Crystal record: MgRhZn (I4/mmm)

The starting structure is a calculated one from the Alexandria database (agm005585066).

VASP relaxed the cell in r2SCAN, with PBE PAW potentials (Mg, Zn, Rh_pv), a 450 eV cutoff, Gaussian smearing of 0.1 eV. That geometry also served for the hybrid HSE06 (VASP). A copy was also relaxed with PBEsol (VASP) and the machine-learned potential PET-OMat-S.

Computing times, on virtual CPUs of a shared Intel Xeon server
Method | k-points | One run
r2SCAN (VASP) | 9×9×9 | not given
r2SCAN (GPAW) | 9×9×9 | 6.3 min on 8 CPUs
PBEsol (VASP) | 9×9×9 | not given
r2SCAN-L (VASP) | 9×9×9 | not given
HSE06 (VASP) | 8×8×8 | not given
PET-OMat-S | n/a | under 1 s on 1 CPU
PBEsol+DMFT (w2dynamics) | 10×10×10 | not given
One run is the wall time to compute the 6-atom cell from scratch, at fixed geometry with those k-points, plus any analysis of its bands, orbitals and charges, which differs between methods. HSE06 (VASP) takes its exact exchange from every second k-point along each axis. DMFT's k-points and times are for primitive cells, which can have fewer atoms, and one run covers its bands and all the iterations of its loop.

HSE06 tends to make a metal's bands too wide and its moments too large, so a GGA is often nearer to measurement. The density of states is a broadened average over interpolated bands, and can be 20% or more from the value at the Fermi level itself.

The crystal is tetragonal, I4/mmm (No. 139), with a = 3.748 Å, c = 13.613 Å. Its sites are Mg 4e (0, 0, 0.1779); Zn 4c (0, 1/2, 0); Rh 4e (0, 0, 0.3744).

At 0 K, PBEsol finds almost no stiffness against one strain.

Property | r2SCAN | HSE06 | PBEsol | PET-OMat-S
Formation energy (eV/atom) | −0.355 | n/a | −0.298 | −0.334
Volume per atom (Å³) | 15.94 | n/a | 15.82 | 16.47
Bulk modulus (GPa) | n/a | n/a | n/a | 84
Density of states at E_F (states/eV per atom) | 0.42 | 0.32 | 0.44 | n/a
Highest phonon at Γ (cm⁻¹) | n/a | n/a | 253 | 250

It has no band gap in r2SCAN, and the states at the Fermi level are mainly Rh d. It has none in HSE06 either. Dynamical mean-field theory (PBEsol+DMFT in w2dynamics; U = 4.5 eV and J = 0.67 eV on Rh d) describes the paramagnet at 600 K. Such results depend on U and J. The paramagnet is a Fermi liquid. It has a mass enhancement of 1.0 and no large unscreened d moment.